InGa2P2Sb (Imm2)

This crystal was derived from InGa2As2Sb (Imm2; itself made from GaAs by substitution) by replacing As by P.

VASP relaxed the cell in PBEsol, with PBE PAW potentials (P, Ga_d, In_d, Sb), a 520 eV cutoff, Gaussian smearing of 0.1 eV. That geometry also served for r2SCAN (VASP). A copy was also relaxed with the machine-learned potential PET-OMat-S.

Computing times, on virtual CPUs of a shared server
Method | k-points | One run
PBEsol (VASP) | 8×8×8 | 2.9 min on 1 CPU
r2SCAN (VASP) | 8×8×8 | 3.9 min on 4 CPUs
PET-OMat-S | n/a | under 1 s on 1 CPU
One run is the wall time to compute the 6-atom cell from scratch, at fixed geometry with those k-points, plus any analysis of its bands, orbitals and charges, which differs between methods.

The density of states is a broadened average over interpolated bands, and can be 20% or more from the value at the Fermi level itself. The orbitals' densities at the program's own Fermi level add up to more than the PBEsol density of states. Two such values in three are over 10% too low, and some by half. The formation energy's elemental references include orthorhombic P. The hardness isn't simulated, but is estimated as 0.151 times the shear modulus, by Teter's empirical rule. In tests on known covalent crystals, that was typically within 20% of the measured hardness, and at times 50% off. It leaves out the hardening of real samples by alloying, dopants and other defects.

The crystal is orthorhombic (Imm2). Its primitive cell in POSCAR format:
InGa2P2Sb
1.0
-4.0638 0 0
0 0 -5.7974
2.0319 -6.1813 -2.8987
Ga P In Sb
2 2 1 1
Direct
0.3179 0.6974 0.6359
0.6821 0.3333 0.3641
0.8221 0.9167 0.6442
0.1779 0.5609 0.3558
0 0.9617 0
0.5 0.2801 0

At 0 K, local-orbital PBE in the program CP2K finds no imaginary vibration at the zone centre.

Property | Method and value
Band gap (eV) | PBEsol gives 0.00, r2SCAN gives 0.43
Formation energy (eV/atom) | PBEsol gives −0.200, PET-OMat-S gives −0.223
Volume per atom (Å³) | PBEsol gives 24.27, PET-OMat-S gives 25.37
Bulk modulus (GPa) | PET-OMat-S gives 57
Vickers hardness estimate (GPa) | PET-OMat-S gives 4.6
Density of states at E_F (states/eV per atom) | PBEsol gives 0.02
Shear modulus (GPa) | PET-OMat-S gives 30

It has no band gap in PBEsol.